YAlGa2N4 (I-4)

YAlGa2N4 was derived from YInGa2N4 (I-4; itself made from InAlN2 by substitution) by replacing In by Al.

Method
The geometry is from r2SCAN (VASP, 520 eV cutoff) under symmetry constraints. Single-point runs followed with the hybrid PBE0@PBE (GPAW). Values from PBEsol (Quantum ESPRESSO) and the machine-learned potential PET-OMat-S+D3(BJ) follow a separate relaxation.

Computing times, on virtual CPUs of a shared Intel Xeon server
Method | k-points | One run
r2SCAN (VASP) | 8×8×8 | not given
PBEsol (Quantum ESPRESSO) | 8×8×8 | 2.5 min on 8 CPUs
PBE0@PBE (GPAW) | 4×4×4 | not given
PET-OMat-S+D3(BJ) | n/a | under 1 s on 1 CPU
One run is the wall time to compute the 8-atom cell from scratch, at fixed geometry with those k-points, plus any analysis of its bands, orbitals and charges, which differs between methods.

Structure
Tetragonal, I-4 (No. 82), with a = 4.692 Å, c = 9.171 Å
N 8g (0.233, 0.282, 0.112)
Ga 2c (0, 1/2, 1/4), 2a (0, 0, 0)
Y 2d (1/2, 0, 1/4)
Al 2b (0, 0, 1/2)

Y has 4 N at 2.22 Å; Al has 4 N at 1.92 Å; Ga has 4 N at 1.96 to 2.00 Å.

Properties
Band gap (eV): r2SCAN gives 2.46, PBE0@PBE gives 3.88, PBEsol gives 2.02
Formation energy (eV/atom): r2SCAN gives −1.068, PBEsol gives −0.969, PET-OMat-S+D3(BJ) gives −0.992
Volume per atom (Å³): r2SCAN gives 12.62, PBEsol gives 12.55, PET-OMat-S+D3(BJ) gives 12.63
Bulk modulus (GPa): PET-OMat-S+D3(BJ) gives 158
Harmonic-mean electron mass (m_e): r2SCAN gives 0.263
Harmonic-mean hole mass (m_e): r2SCAN gives 1.74

In r2SCAN the gap is indirect; the valence edge is mainly N p; the conduction edge is mainly N s and Ga s.

Stability
At 0 K, PET-OMat-S+D3(BJ) finds no imaginary vibration in a supercell of 64 atoms.